Relaxed structures: CoCu3Al4

In CoCu3Al4, one Al atom in 16 (next to 6 Al and 8 Cu) was replaced by Si, Zn or Hg. All runs used one cell of 32 atoms, in which the atoms and the lattice relaxed.

CoCu3Al4 (P4/mmm), spin-polarized, relaxed in r2SCAN:
{"group": "P4/mmm", "cell": {"a": 2.92, "c": 11.737}, "sites": [["Al", "2h", 0.5, 0.5, 0.115], ["Al", "2h", 0.5, 0.5, 0.3714], ["Co", "1a", 0, 0, 0], ["Cu", "1b", 0, 0, 0.5], ["Cu", "2g", 0, 0, 0.2451]]}

CoCu3Al4 (P4/mmm), spin-polarized, relaxed in PBEsol:
{"group": "P4/mmm", "cell": {"a": 2.899, "c": 11.851}, "sites": [["Al", "2h", 0.5, 0.5, 0.1143], ["Al", "2h", 0.5, 0.5, 0.3706], ["Co", "1a", 0, 0, 0], ["Cu", "1b", 0, 0, 0.5], ["Cu", "2g", 0, 0, 0.2439]]}

Si substituting for Al (next to 6 Al and 8 Cu) in CoCu3Al4 (P4/mmm), 1 in 16, spin-polarized, relaxed in r2SCAN:
{"group": "I4mm", "cell": {"a": 5.839, "c": 23.451}, "sites": [["Al", "2a", 0, 0, 0.0603], ["Al", "2a", 0, 0, 0.1941], ["Al", "2a", 0, 0, 0.3079], ["Al", "2a", 0, 0, 0.5689], ["Al", "2a", 0, 0, 0.6916], ["Al", "2a", 0, 0, 0.8071], ["Al", "2a", 0, 0, 0.9383], ["Al", "4b", 0, 0.5, 0.0636], ["Al", "4b", 0, 0.5, 0.1928], ["Al", "4b", 0, 0.5, 0.3079], ["Al", "4b", 0, 0.5, 0.4357], ["Co", "8c", 0.2497, 0.2497, 0.7506], ["Cu", "8c", 0.2366, 0.2366, 0.4989], ["Cu", "8c", 0.2418, 0.2418, 0.1274], ["Cu", "8c", 0.2475, 0.2475, 0.8732], ["Si", "2a", 0, 0, 0.4315]]}

Si substituting for Al (next to 6 Al and 8 Cu) in CoCu3Al4 (P4/mmm), 1 in 16, spin-polarized, relaxed in PBEsol:
{"group": "I4mm", "cell": {"a": 5.808, "c": 23.588}, "sites": [["Al", "2a", 0, 0, 0.06], ["Al", "2a", 0, 0, 0.1946], ["Al", "2a", 0, 0, 0.3079], ["Al", "2a", 0, 0, 0.5697], ["Al", "2a", 0, 0, 0.6916], ["Al", "2a", 0, 0, 0.8066], ["Al", "2a", 0, 0, 0.9389], ["Al", "4b", 0, 0.5, 0.0638], ["Al", "4b", 0, 0.5, 0.193], ["Al", "4b", 0, 0.5, 0.3076], ["Al", "4b", 0, 0.5, 0.4355], ["Co", "8c", 0.2496, 0.2496, 0.7505], ["Cu", "8c", 0.2343, 0.2343, 0.4989], ["Cu", "8c", 0.2406, 0.2406, 0.1279], ["Cu", "8c", 0.2455, 0.2455, 0.8727], ["Si", "2a", 0, 0, 0.4303]]}

Zn substituting for Al (next to 6 Al and 8 Cu) in CoCu3Al4 (P4/mmm), 1 in 16, spin-polarized, relaxed in r2SCAN:
{"group": "I4mm", "cell": {"a": 5.811, "c": 23.675}, "sites": [["Al", "2a", 0, 0, 0.0651], ["Al", "2a", 0, 0, 0.1928], ["Al", "2a", 0, 0, 0.3073], ["Al", "2a", 0, 0, 0.5638], ["Al", "2a", 0, 0, 0.6931], ["Al", "2a", 0, 0, 0.8074], ["Al", "2a", 0, 0, 0.9349], ["Al", "4b", 0, 0.5, 0.0644], ["Al", "4b", 0, 0.5, 0.1929], ["Al", "4b", 0, 0.5, 0.3074], ["Al", "4b", 0, 0.5, 0.4353], ["Co", "8c", 0.25, 0.25, 0.2499], ["Cu", "8c", 0.2478, 0.2478, 0.0001], ["Cu", "8c", 0.2489, 0.2489, 0.6279], ["Cu", "8c", 0.2498, 0.2498, 0.372], ["Zn", "2a", 0, 0, 0.4359]]}

Zn substituting for Al (next to 6 Al and 8 Cu) in CoCu3Al4 (P4/mmm), 1 in 16, spin-polarized, relaxed in PBEsol:
{"group": "I4mm", "cell": {"a": 5.773, "c": 23.851}, "sites": [["Al", "2a", 0, 0, 0.0652], ["Al", "2a", 0, 0, 0.1929], ["Al", "2a", 0, 0, 0.3072], ["Al", "2a", 0, 0, 0.5639], ["Al", "2a", 0, 0, 0.6934], ["Al", "2a", 0, 0, 0.8073], ["Al", "2a", 0, 0, 0.9346], ["Al", "4b", 0, 0.5, 0.0646], ["Al", "4b", 0, 0.5, 0.1932], ["Al", "4b", 0, 0.5, 0.3072], ["Al", "4b", 0, 0.5, 0.435], ["Co", "8c", 0.2499, 0.2499, 0.25], ["Cu", "8c", 0.2479, 0.2479, 0], ["Cu", "8c", 0.2488, 0.2488, 0.6282], ["Cu", "8c", 0.2497, 0.2497, 0.3717], ["Zn", "2a", 0, 0, 0.4355]]}

Hg substituting for Al (next to 6 Al and 8 Cu) in CoCu3Al4 (P4/mmm), 1 in 16, spin-polarized, relaxed in r2SCAN:
{"group": "I4mm", "cell": {"a": 5.829, "c": 23.955}, "sites": [["Al", "2a", 0, 0, 0.071], ["Al", "2a", 0, 0, 0.192], ["Al", "2a", 0, 0, 0.3061], ["Al", "2a", 0, 0, 0.5626], ["Al", "2a", 0, 0, 0.6936], ["Al", "2a", 0, 0, 0.8042], ["Al", "2a", 0, 0, 0.9338], ["Al", "4b", 0, 0.5, 0.0658], ["Al", "4b", 0, 0.5, 0.1928], ["Al", "4b", 0, 0.5, 0.3058], ["Al", "4b", 0, 0.5, 0.4354], ["Co", "8c", 0.2489, 0.2489, 0.2493], ["Cu", "8c", 0.2316, 0.2316, 0.0034], ["Cu", "8c", 0.2398, 0.2398, 0.8686], ["Cu", "8c", 0.2433, 0.2433, 0.6286], ["Hg", "2a", 0, 0, 0.4373]]}

Hg substituting for Al (next to 6 Al and 8 Cu) in CoCu3Al4 (P4/mmm), 1 in 16, spin-polarized, relaxed in PBEsol:
{"group": "I4mm", "cell": {"a": 5.798, "c": 24.057}, "sites": [["Al", "2a", 0, 0, 0.0713], ["Al", "2a", 0, 0, 0.1922], ["Al", "2a", 0, 0, 0.3064], ["Al", "2a", 0, 0, 0.5622], ["Al", "2a", 0, 0, 0.694], ["Al", "2a", 0, 0, 0.8042], ["Al", "2a", 0, 0, 0.9334], ["Al", "4b", 0, 0.5, 0.0658], ["Al", "4b", 0, 0.5, 0.193], ["Al", "4b", 0, 0.5, 0.3058], ["Al", "4b", 0, 0.5, 0.4351], ["Co", "8c", 0.2486, 0.2486, 0.2495], ["Cu", "8c", 0.2308, 0.2308, 0.0031], ["Cu", "8c", 0.2398, 0.2398, 0.8684], ["Cu", "8c", 0.2426, 0.2426, 0.6289], ["Hg", "2a", 0, 0, 0.4371]]}
